Relaxed structures: MnGa

In MnGa, every Mn atom was replaced by Ti or Co. Each began in the structure of MnGa, and the atoms and the lattice relaxed within its symmetry.

MnGa (P4/mmm), spin-polarized, relaxed in PBEsol (VASP):
{"group": "P4/mmm", "cell": {"a": 2.672, "c": 3.577}, "sites": [["Ga", "1a", 0, 0, 0], ["Mn", "1d", 0.5, 0.5, 0.5]]}

MnGa (P4/mmm), spin-polarized, relaxed in r2SCAN (GPAW):
{"group": "P4/mmm", "cell": {"a": 2.694, "c": 3.76}, "sites": [["Ga", "1a", 0, 0, 0], ["Mn", "1d", 0.5, 0.5, 0.5]]}

MnGa (P4/mmm), spin-polarized, relaxed in LDA (CP2K):
{"group": "P4/mmm", "cell": {"a": 2.644, "c": 3.55}, "sites": [["Ga", "1a", 0, 0, 0], ["Mn", "1d", 0.5, 0.5, 0.5]]}

CoGa (Pm-3m), relaxed in r2SCAN (GPAW):
{"group": "Pm-3m", "cell": {"a": 2.852}, "sites": [["Co", "1b", 0.5, 0.5, 0.5], ["Ga", "1a", 0, 0, 0]]}

TiGa (P4/mmm), held on the lattice of MnGa, relaxed in PBEsol (VASP):
{"group": "P4/mmm", "cell": {"a": 2.672, "c": 3.577}, "sites": [["Ga", "1a", 0, 0, 0], ["Ti", "1d", 0.5, 0.5, 0.5]]}

TiGa (P4/mmm), held on the lattice of MnGa, relaxed in PBE (GPAW):
{"group": "P4/mmm", "cell": {"a": 2.719, "c": 3.651}, "sites": [["Ga", "1a", 0, 0, 0], ["Ti", "1d", 0.5, 0.5, 0.5]]}

TiGa (P4/mmm), held on the lattice of MnGa, relaxed in LDA (CP2K):
{"group": "P4/mmm", "cell": {"a": 2.644, "c": 3.55}, "sites": [["Ga", "1a", 0, 0, 0], ["Ti", "1d", 0.5, 0.5, 0.5]]}
